Relaxed structures: Ag6GaAl

One point defect at a time was put into Ag6GaAl: Ag-on-Al antisite; O interstitial. The perfect cell has 32 atoms. Its lattice was held, and the atoms relaxed.

Ag6GaAl (P4/mmm), relaxed in r2SCAN:
{"group": "P4/mmm", "cell": {"a": 4.063, "c": 8.131}, "sites": [["Ag", "1a", 0, 0, 0], ["Ag", "1b", 0, 0, 0.5], ["Ag", "4i", 0, 0.5, 0.2522], ["Al", "1d", 0.5, 0.5, 0.5], ["Ga", "1c", 0.5, 0.5, 0]]}

Ag6GaAl (P4/mmm), relaxed in PBEsol:
{"group": "P4/mmm", "cell": {"a": 4.024, "c": 8.051}, "sites": [["Ag", "1a", 0, 0, 0], ["Ag", "1b", 0, 0, 0.5], ["Ag", "4i", 0, 0.5, 0.2517], ["Al", "1d", 0.5, 0.5, 0.5], ["Ga", "1c", 0.5, 0.5, 0]]}

Ag6GaAl (P4/mmm), relaxed in r2SCAN+D3(BJ)-ATM:
{"group": "P4/mmm", "cell": {"a": 4.046, "c": 8.094}, "sites": [["Ag", "1a", 0, 0, 0], ["Ag", "1b", 0, 0, 0.5], ["Ag", "4i", 0, 0.5, 0.2521], ["Al", "1d", 0.5, 0.5, 0.5], ["Ga", "1c", 0.5, 0.5, 0]]}

A neutral Ag-on-Al antisite in Ag6GaAl (P4/mmm), 32-atom cell, relaxed in r2SCAN:
{"group": "I4/mmm", "cell": {"a": 8.127, "c": 16.262}, "sites": [["Ag", "2b", 0, 0, 0.5], ["Ag", "8f", 0.25, 0.25, 0.25], ["Ag", "8h", 0.2474, 0.2474, 0], ["Ag", "16n", 0, 0.2479, 0.1247], ["Ag", "16n", 0, 0.2541, 0.3754], ["Al", "2a", 0, 0, 0], ["Al", "4c", 0, 0.5, 0], ["Ga", "4d", 0, 0.5, 0.25], ["Ga", "4e", 0, 0, 0.254]]}

A neutral Ag-on-Al antisite in Ag6GaAl (P4/mmm), 32-atom cell, relaxed in PBEsol:
{"group": "I4/mmm", "cell": {"a": 8.049, "c": 16.102}, "sites": [["Ag", "2b", 0, 0, 0.5], ["Ag", "8f", 0.25, 0.25, 0.25], ["Ag", "8h", 0.2476, 0.2476, 0], ["Ag", "16n", 0, 0.2483, 0.1249], ["Ag", "16n", 0, 0.2535, 0.3752], ["Al", "2a", 0, 0, 0], ["Al", "4c", 0, 0.5, 0], ["Ga", "4d", 0, 0.5, 0.25], ["Ga", "4e", 0, 0, 0.2532]]}

A neutral Ag-on-Al antisite in Ag6GaAl (P4/mmm), 32-atom cell, relaxed in r2SCAN+D3(BJ)-ATM:
{"group": "I4/mmm", "cell": {"a": 8.092, "c": 16.188}, "sites": [["Ag", "2b", 0, 0, 0.5], ["Ag", "8f", 0.25, 0.25, 0.25], ["Ag", "8h", 0.2474, 0.2474, 0], ["Ag", "16n", 0, 0.248, 0.1248], ["Ag", "16n", 0, 0.254, 0.3754], ["Al", "2a", 0, 0, 0], ["Al", "4c", 0, 0.5, 0], ["Ga", "4d", 0, 0.5, 0.25], ["Ga", "4e", 0, 0, 0.2539]]}

A neutral O interstitial in Ag6GaAl (P4/mmm), 32-atom cell, relaxed in r2SCAN:
{"group": "I4mm", "cell": {"a": 8.127, "c": 16.262}, "sites": [["Ag", "8c", 0.245, 0.245, 0.2523], ["Ag", "8c", 0.2499, 0.2499, 0.5012], ["Ag", "8d", 0, 0.2455, 0.1229], ["Ag", "8d", 0, 0.2466, 0.8774], ["Ag", "8d", 0, 0.2612, 0.3777], ["Ag", "8d", 0, 0.2656, 0.633], ["Al", "2a", 0, 0, 0.0011], ["Al", "2a", 0, 0, 0.4706], ["Al", "4b", 0, 0.5, 0.0042], ["Ga", "2a", 0, 0, 0.2528], ["Ga", "2a", 0, 0, 0.7559], ["Ga", "4b", 0, 0.5, 0.2512], ["O", "2a", 0, 0, 0.5758]]}

A neutral O interstitial in Ag6GaAl (P4/mmm), 32-atom cell, relaxed in PBEsol:
{"group": "I4mm", "cell": {"a": 8.049, "c": 16.102}, "sites": [["Ag", "8c", 0.2459, 0.2459, 0.2523], ["Ag", "8c", 0.2492, 0.2492, 0.5013], ["Ag", "8d", 0, 0.2448, 0.1232], ["Ag", "8d", 0, 0.247, 0.8774], ["Ag", "8d", 0, 0.2602, 0.3771], ["Ag", "8d", 0, 0.2671, 0.6326], ["Al", "2a", 0, 0, 0.0006], ["Al", "2a", 0, 0, 0.4722], ["Al", "4b", 0, 0.5, 0.0039], ["Ga", "2a", 0, 0, 0.2522], ["Ga", "2a", 0, 0, 0.7548], ["Ga", "4b", 0, 0.5, 0.2516], ["O", "2a", 0, 0, 0.5793]]}

A neutral O interstitial in Ag6GaAl (P4/mmm), 32-atom cell, relaxed in r2SCAN+D3(BJ)-ATM:
{"group": "I4mm", "cell": {"a": 8.092, "c": 16.188}, "sites": [["Ag", "8c", 0.2455, 0.2455, 0.2523], ["Ag", "8c", 0.2495, 0.2495, 0.5013], ["Ag", "8d", 0, 0.2454, 0.1231], ["Ag", "8d", 0, 0.2466, 0.8776], ["Ag", "8d", 0, 0.2612, 0.3774], ["Ag", "8d", 0, 0.2656, 0.6329], ["Al", "2a", 0, 0, 0.0012], ["Al", "2a", 0, 0, 0.4703], ["Al", "4b", 0, 0.5, 0.0041], ["Ga", "2a", 0, 0, 0.253], ["Ga", "2a", 0, 0, 0.7558], ["Ga", "4b", 0, 0.5, 0.2512], ["O", "2a", 0, 0, 0.5759]]}
